Relaxed structures: HfTi5N5

In HfTi5N5, one Hf atom in 4 was replaced by Zr, Nb or W. All runs used one cell of 44 atoms, in which the atoms and the lattice relaxed.

HfTi5N5 (C2/m), relaxed in PBEsol:
{"group": "C2/m", "cell": {"a": 9.536, "b": 4.276, "c": 6.017, "beta": 108.56}, "sites": [["Hf", "2a", 0, 0, 0], ["N", "2b", 0, 0.5, 0], ["N", "4i", 0.1683, 0, 0.8288], ["N", "4i", 0.1688, 0, 0.3409], ["Ti", "2c", 0, 0, 0.5], ["Ti", "4i", 0.1732, 0.5, 0.842], ["Ti", "4i", 0.1773, 0.5, 0.3333]]}

Zr substituting for Hf in HfTi5N5 (C2/m), 1 in 4, relaxed in r2SCAN:
{"group": "C2/m", "cell": {"a": 12.099, "b": 8.635, "c": 9.594, "beta": 108.55}, "sites": [["Hf", "2b", 0, 0.5, 0], ["Hf", "4h", 0, 0.25, 0.5], ["N", "2c", 0, 0, 0.5], ["N", "2d", 0, 0.5, 0.5], ["N", "4g", 0, 0.2519, 0], ["N", "4i", 0.0851, 0.5, 0.8316], ["N", "4i", 0.0861, 0, 0.8301], ["N", "4i", 0.1699, 0.5, 0.1687], ["N", "4i", 0.1716, 0, 0.1703], ["N", "8j", 0.0852, 0.2499, 0.3318], ["N", "8j", 0.17, 0.25, 0.6684], ["Ti", "4f", 0.25, 0.25, 0.5], ["Ti", "4i", 0.0795, 0, 0.3272], ["Ti", "4i", 0.0801, 0.5, 0.3277], ["Ti", "4i", 0.1667, 0.5, 0.6767], ["Ti", "4i", 0.1674, 0, 0.6764], ["Ti", "4i", 0.25, 0, 0.9998], ["Ti", "8j", 0.0799, 0.2498, 0.8275], ["Ti", "8j", 0.1669, 0.2495, 0.1769], ["Zr", "2a", 0, 0, 0]]}

Zr substituting for Hf in HfTi5N5 (C2/m), 1 in 4, relaxed in PBEsol:
{"group": "C2/m", "cell": {"a": 12.042, "b": 8.563, "c": 9.536, "beta": 108.56}, "sites": [["Hf", "2b", 0, 0.5, 0], ["Hf", "4h", 0, 0.25, 0.5], ["N", "2c", 0, 0, 0.5], ["N", "2d", 0, 0.5, 0.5], ["N", "4g", 0, 0.2516, 0], ["N", "4i", 0.0855, 0.5, 0.8316], ["N", "4i", 0.0864, 0, 0.8303], ["N", "4i", 0.1704, 0.5, 0.169], ["N", "4i", 0.1718, 0, 0.1703], ["N", "8j", 0.0855, 0.2499, 0.3317], ["N", "8j", 0.1705, 0.25, 0.6688], ["Ti", "4f", 0.25, 0.25, 0.5], ["Ti", "4i", 0.0787, 0, 0.3266], ["Ti", "4i", 0.079, 0.5, 0.327], ["Ti", "4i", 0.1663, 0.5, 0.677], ["Ti", "4i", 0.167, 0, 0.6767], ["Ti", "4i", 0.25, 0.5, 0.0002], ["Ti", "8j", 0.0789, 0.2498, 0.8268], ["Ti", "8j", 0.1665, 0.2496, 0.1772], ["Zr", "2a", 0, 0, 0]]}

Nb substituting for Hf in HfTi5N5 (C2/m), 1 in 4, relaxed in r2SCAN:
{"group": "C2/m", "cell": {"a": 12.071, "b": 8.619, "c": 9.563, "beta": 108.61}, "sites": [["Hf", "2b", 0, 0.5, 0], ["Hf", "4h", 0, 0.25, 0.5], ["N", "2c", 0, 0, 0.5], ["N", "2d", 0, 0.5, 0.5], ["N", "4g", 0, 0.2503, 0], ["N", "4i", 0.0853, 0, 0.8322], ["N", "4i", 0.0854, 0.5, 0.8317], ["N", "4i", 0.1699, 0, 0.1683], ["N", "4i", 0.17, 0.5, 0.1687], ["N", "8j", 0.0849, 0.2492, 0.331], ["N", "8j", 0.1704, 0.2496, 0.6688], ["Nb", "2a", 0, 0, 0], ["Ti", "4f", 0.25, 0.25, 0.5], ["Ti", "4i", 0.0789, 0, 0.3254], ["Ti", "4i", 0.0803, 0.5, 0.3284], ["Ti", "4i", 0.167, 0, 0.678], ["Ti", "4i", 0.1678, 0.5, 0.6771], ["Ti", "4i", 0.2491, 0, 0.9999], ["Ti", "8j", 0.0803, 0.2487, 0.829], ["Ti", "8j", 0.1658, 0.2472, 0.1747]]}

Nb substituting for Hf in HfTi5N5 (C2/m), 1 in 4, relaxed in PBEsol:
{"group": "C2/m", "cell": {"a": 12.016, "b": 8.543, "c": 9.51, "beta": 108.62}, "sites": [["Hf", "2b", 0, 0.5, 0], ["Hf", "4h", 0, 0.25, 0.5], ["N", "2c", 0, 0, 0.5], ["N", "2d", 0, 0.5, 0.5], ["N", "4g", 0, 0.2495, 0], ["N", "4i", 0.0853, 0, 0.8327], ["N", "4i", 0.0858, 0.5, 0.8318], ["N", "4i", 0.1698, 0, 0.168], ["N", "4i", 0.1705, 0.5, 0.1689], ["N", "8j", 0.0853, 0.2494, 0.3311], ["N", "8j", 0.1708, 0.2497, 0.6692], ["Nb", "2a", 0, 0, 0], ["Ti", "4f", 0.25, 0.25, 0.5], ["Ti", "4i", 0.0784, 0, 0.3251], ["Ti", "4i", 0.0792, 0.5, 0.3273], ["Ti", "4i", 0.1663, 0, 0.6783], ["Ti", "4i", 0.1674, 0.5, 0.6775], ["Ti", "4i", 0.2492, 0, 0], ["Ti", "8j", 0.0793, 0.249, 0.8282], ["Ti", "8j", 0.1657, 0.2476, 0.1753]]}

W substituting for Hf in HfTi5N5 (C2/m), 1 in 4, relaxed in r2SCAN:
{"group": "C2/m", "cell": {"a": 12.054, "b": 8.606, "c": 9.549, "beta": 108.65}, "sites": [["Hf", "2b", 0, 0.5, 0], ["Hf", "4h", 0, 0.2498, 0.5], ["N", "2c", 0, 0, 0.5], ["N", "2d", 0, 0.5, 0.5], ["N", "4g", 0, 0.2487, 0], ["N", "4i", 0.0843, 0, 0.8341], ["N", "4i", 0.0855, 0.5, 0.8318], ["N", "4i", 0.1684, 0, 0.1664], ["N", "4i", 0.1701, 0.5, 0.1684], ["N", "8j", 0.0848, 0.2489, 0.3307], ["N", "8j", 0.1705, 0.2494, 0.6692], ["Ti", "4f", 0.25, 0.25, 0.5], ["Ti", "4i", 0.0793, 0, 0.3247], ["Ti", "4i", 0.0806, 0.5, 0.3286], ["Ti", "4i", 0.1663, 0, 0.6787], ["Ti", "4i", 0.1681, 0.5, 0.6769], ["Ti", "4i", 0.2486, 0, 0.0002], ["Ti", "8j", 0.0805, 0.2485, 0.83], ["Ti", "8j", 0.1658, 0.2469, 0.1739], ["W", "2a", 0, 0, 0]]}

W substituting for Hf in HfTi5N5 (C2/m), 1 in 4, relaxed in PBEsol:
{"group": "C2/m", "cell": {"a": 12.001, "b": 8.53, "c": 9.499, "beta": 108.64}, "sites": [["Hf", "2b", 0, 0.5, 0], ["Hf", "4h", 0, 0.2499, 0.5], ["N", "2c", 0, 0, 0.5], ["N", "2d", 0, 0.5, 0.5], ["N", "4g", 0, 0.2479, 0], ["N", "4i", 0.0843, 0, 0.8346], ["N", "4i", 0.0859, 0.5, 0.8319], ["N", "4i", 0.1681, 0, 0.1661], ["N", "4i", 0.1706, 0.5, 0.1686], ["N", "8j", 0.0853, 0.2492, 0.3308], ["N", "8j", 0.1708, 0.2495, 0.6694], ["Ti", "4f", 0.25, 0.25, 0.5], ["Ti", "4i", 0.0787, 0, 0.3245], ["Ti", "4i", 0.0794, 0.5, 0.3274], ["Ti", "4i", 0.1656, 0, 0.6792], ["Ti", "4i", 0.1679, 0.5, 0.6776], ["Ti", "4i", 0.2487, 0, 0.0003], ["Ti", "8j", 0.0794, 0.2488, 0.8289], ["Ti", "8j", 0.1657, 0.2476, 0.1747], ["W", "2a", 0, 0, 0]]}
